Relaxed structures: AuZnGe

In AuZnGe, one Au atom in 8 was replaced by Ag, Cd or Hg. All runs used one cell of 24 atoms, in which the atoms and the lattice relaxed.

Ag substituting for Au in AuZnGe (F-43m), 1 in 8, relaxed in r2SCAN:
{"group": "F-43m", "cell": {"a": 12.154}, "sites": [["Ag", "4a", 0, 0, 0], ["Au", "4b", 0, 0, 0.5], ["Au", "24g", 0.0001, 0.25, 0.75], ["Ge", "16e", 0.125, 0.125, 0.375], ["Ge", "16e", 0.1251, 0.1251, 0.8749], ["Zn", "16e", 0.1253, 0.1253, 0.6253], ["Zn", "16e", 0.1254, 0.1254, 0.1254]]}

Ag substituting for Au in AuZnGe (F-43m), 1 in 8, relaxed in PBEsol:
{"group": "F-43m", "cell": {"a": 12.102}, "sites": [["Ag", "4a", 0, 0, 0], ["Au", "4b", 0, 0, 0.5], ["Au", "24g", 0.0001, 0.25, 0.75], ["Ge", "16e", 0.125, 0.125, 0.375], ["Ge", "16e", 0.125, 0.125, 0.875], ["Zn", "16e", 0.1252, 0.1252, 0.1252], ["Zn", "16e", 0.1253, 0.1253, 0.6253]]}

Ag substituting for Au in AuZnGe (F-43m), 1 in 8, relaxed in HSE06:
{"group": "F-43m", "cell": {"a": 12.206}, "sites": [["Ag", "4a", 0, 0, 0], ["Au", "4b", 0, 0, 0.5], ["Au", "24g", 0.0001, 0.25, 0.75], ["Ge", "16e", 0.1251, 0.1251, 0.3749], ["Ge", "16e", 0.1256, 0.1256, 0.8744], ["Zn", "16e", 0.1254, 0.1254, 0.6254], ["Zn", "16e", 0.1258, 0.1258, 0.1258]]}

Cd substituting for Au in AuZnGe (F-43m), 1 in 8, relaxed in r2SCAN:
{"group": "I-4", "cell": {"a": 8.635, "c": 12.124}, "sites": [["Au", "2d", 0, 0.5, 0.75], ["Au", "4e", 0, 0, 0.2494], ["Au", "8g", 0.2166, 0.7179, 0.0082], ["Cd", "2c", 0, 0.5, 0.25], ["Ge", "8g", 0.0208, 0.7509, 0.6244], ["Ge", "8g", 0.0327, 0.2411, 0.1212], ["Zn", "8g", 0.0219, 0.2489, 0.8757], ["Zn", "8g", 0.036, 0.7632, 0.3809]]}

Cd substituting for Au in AuZnGe (F-43m), 1 in 8, relaxed in PBEsol:
{"group": "I-4", "cell": {"a": 8.607, "c": 12.061}, "sites": [["Au", "2d", 0, 0.5, 0.75], ["Au", "4e", 0, 0, 0.2495], ["Au", "8g", 0.2209, 0.7217, 0.0073], ["Cd", "2c", 0, 0.5, 0.25], ["Ge", "8g", 0.0183, 0.7506, 0.6246], ["Ge", "8g", 0.029, 0.2414, 0.1212], ["Zn", "8g", 0.0191, 0.2494, 0.8754], ["Zn", "8g", 0.0317, 0.7613, 0.3798]]}

Cd substituting for Au in AuZnGe (F-43m), 1 in 8, relaxed in HSE06:
{"group": "I-4", "cell": {"a": 8.686, "c": 12.161}, "sites": [["Au", "2d", 0, 0.5, 0.75], ["Au", "4e", 0, 0, 0.2491], ["Au", "8g", 0.2218, 0.7232, 0.0066], ["Cd", "2c", 0, 0.5, 0.25], ["Ge", "8g", 0.0176, 0.7505, 0.6249], ["Ge", "8g", 0.0271, 0.2413, 0.1211], ["Zn", "8g", 0.0187, 0.2491, 0.8755], ["Zn", "8g", 0.0304, 0.7641, 0.3814]]}

Hg substituting for Au in AuZnGe (F-43m), 1 in 8, relaxed in r2SCAN:
{"group": "F-43m", "cell": {"a": 12.207}, "sites": [["Au", "4b", 0, 0, 0.5], ["Au", "24g", 0.0005, 0.25, 0.75], ["Ge", "16e", 0.1246, 0.1246, 0.3754], ["Ge", "16e", 0.1286, 0.1286, 0.8714], ["Hg", "4a", 0, 0, 0], ["Zn", "16e", 0.1246, 0.1246, 0.6246], ["Zn", "16e", 0.1303, 0.1303, 0.1303]]}

Hg substituting for Au in AuZnGe (F-43m), 1 in 8, relaxed in PBEsol:
{"group": "F-43m", "cell": {"a": 12.157}, "sites": [["Au", "4b", 0, 0, 0.5], ["Au", "24g", 0.0003, 0.25, 0.75], ["Ge", "16e", 0.1246, 0.1246, 0.3754], ["Ge", "16e", 0.1287, 0.1287, 0.8713], ["Hg", "4a", 0, 0, 0], ["Zn", "16e", 0.1246, 0.1246, 0.6246], ["Zn", "16e", 0.1295, 0.1295, 0.1295]]}

Hg substituting for Au in AuZnGe (F-43m), 1 in 8, relaxed in HSE06:
{"group": "F-43m", "cell": {"a": 12.255}, "sites": [["Au", "4b", 0, 0, 0.5], ["Au", "24g", 0.0005, 0.25, 0.75], ["Ge", "16e", 0.1246, 0.1246, 0.3754], ["Ge", "16e", 0.1287, 0.1287, 0.8713], ["Hg", "4a", 0, 0, 0], ["Zn", "16e", 0.1246, 0.1246, 0.6246], ["Zn", "16e", 0.1304, 0.1304, 0.1304]]}
